Relaxed structures: Ge2STe

One point defect at a time was put into Ge2STe: S vacancy; Ge vacancy (site 1 of 2). The perfect cell has 36 atoms. Its lattice was held, and the atoms relaxed.

Ge2STe (Cm), relaxed in LDA (GPAW):
{"group": "Cm", "cell": {"a": 7.011, "b": 3.945, "c": 6.743, "beta": 109.38}, "sites": [["Ge", "2a", 0.0103, 0, 0.0254], ["Ge", "2a", 0.4954, 0, 0.4717], ["S", "2a", 0.2092, 0.5, 0.2397], ["Te", "2a", 0.2221, 0, 0.7422]]}

A neutral S vacancy in Ge2STe (Cm), 36-atom cell, relaxed in LDA (GPAW):
35
Lattice="5.918 -5.5797 -3.3073 -5.918 -5.5797 -3.3073 0 9.0693 -6.6135" pbc="T T T"
Ge -1.924 -3.131 -9.862
Ge 1.924 -3.131 -9.862
Ge 0 -0.011 -9.938
Ge -1.919 3.765 -9.551
Ge 1.919 3.765 -9.551
S 0 -2.113 -8.532
Te -2.02 1.246 -8.487
Te 2.02 1.246 -8.487
S -4.001 4.585 -8.525
S 4.001 4.585 -8.525
Ge -1.996 -1.233 -6.679
Ge 1.996 -1.233 -6.679
Ge 0 2.602 -6.73
Ge -1.915 5.347 -6.738
Ge 1.915 5.347 -6.738
Ge 0 -11.11 -6.597
Ge -3.918 -4.278 -6.546
Ge 0 -4.264 -6.542
Ge 3.918 -4.278 -6.546
S -1.981 -3.26 -5.286
S 1.981 -3.26 -5.286
S -2.033 3.426 -5.232
S 2.033 3.426 -5.232
Te 0 6.726 -5.189
Te 0 -6.646 -5.099
Te -3.954 0.049 -5.15
Te 0 0.034 -5.134
Te 3.954 0.049 -5.15
Ge 0 -2.172 -3.415
Ge -4 -2.373 -3.319
Ge 4 -2.373 -3.319
Ge 0 4.317 -3.339
S 0 2.276 -1.902
Te -2.027 -1.055 -1.801
Te 2.027 -1.055 -1.801

A neutral Ge vacancy (site 1 of 2) in Ge2STe (Cm), 36-atom cell, relaxed in LDA (GPAW):
35
Lattice="5.918 -5.5797 -3.3073 -5.918 -5.5797 -3.3073 0 9.0693 -6.6135" pbc="T T T"
Ge 0 0.135 -10.174
Ge -1.912 -3.086 -9.873
Ge 1.912 -3.086 -9.873
S 0 -2.015 -8.778
Te -1.959 1.2 -8.47
Te 1.959 1.2 -8.47
S -4.014 4.617 -8.548
S 0 4.583 -8.496
S 4.014 4.617 -8.548
Ge -2.075 -1.223 -6.564
Ge 2.075 -1.223 -6.564
Ge -2.001 5.475 -6.646
Ge 2.001 5.475 -6.646
Ge 0 -11.01 -6.531
Ge -3.969 -4.268 -6.507
Ge 3.969 -4.268 -6.507
Ge 0 2.414 -6.546
Te 0 -6.494 -5.196
S -1.993 3.424 -5.217
S 1.993 3.424 -5.217
Te 0 6.767 -5.174
S -2.275 -3.254 -5.055
S 2.275 -3.254 -5.055
Te 0 0.007 -5.137
Te -3.995 0.098 -5.095
Te 3.995 0.098 -5.095
Ge -3.939 -2.381 -3.368
Ge 3.939 -2.381 -3.368
Ge -1.9 -5.492 -3.307
Ge 1.9 -5.492 -3.307
Ge 0 -2.451 -3.339
Ge 0 4.393 -3.308
S 0 2.29 -1.878
Te -1.961 -1.136 -1.848
Te 1.961 -1.136 -1.848
